Relaxed structures: HfS2

In HfS2, every Hf atom was replaced by Zr or Sn. Each began in the structure of HfS2, and the atoms and the lattice relaxed within its symmetry.

HfS2 (R-3m), relaxed in r2SCAN+rVV10 (VASP):
{"group": "R-3m", "cell": {"a": 3.625, "c": 35.588}, "sites": [["Hf", "6c", 0, 0, 0.0825], ["S", "6c", 0, 0, 0.2106], ["S", "6c", 0, 0, 0.3755]]}

HfS2 (R-3m), relaxed in LDA (SIESTA):
{"group": "R-3m", "cell": {"a": 3.558, "c": 34.456}, "sites": [["Hf", "6c", 0, 0, 0.082], ["S", "6c", 0, 0, 0.2094], ["S", "6c", 0, 0, 0.3733]]}

ZrS2 (R-3m), relaxed in r2SCAN+rVV10 (VASP):
{"group": "R-3m", "cell": {"a": 3.676, "c": 35.518}, "sites": [["S", "6c", 0, 0, 0.2103], ["S", "6c", 0, 0, 0.3752], ["Zr", "6c", 0, 0, 0.0824]]}

SnS2 (R-3m), relaxed in r2SCAN+rVV10 (VASP):
{"group": "R-3m", "cell": {"a": 3.662, "c": 35.855}, "sites": [["S", "6c", 0, 0, 0.2097], ["S", "6c", 0, 0, 0.3753], ["Sn", "6c", 0, 0, 0.0828]]}

SnS2 (R-3m), relaxed in rev-vdW-DF2 (VASP):
{"group": "R-3m", "cell": {"a": 3.687, "c": 35.414}, "sites": [["S", "6c", 0, 0, 0.2091], ["S", "6c", 0, 0, 0.3739], ["Sn", "6c", 0, 0, 0.0824]]}

SnS2 (R-3m), relaxed in LDA (SIESTA):
{"group": "R-3m", "cell": {"a": 3.672, "c": 33.759}, "sites": [["S", "6c", 0, 0, 0.208], ["S", "6c", 0, 0, 0.3709], ["Sn", "6c", 0, 0, 0.0815]]}
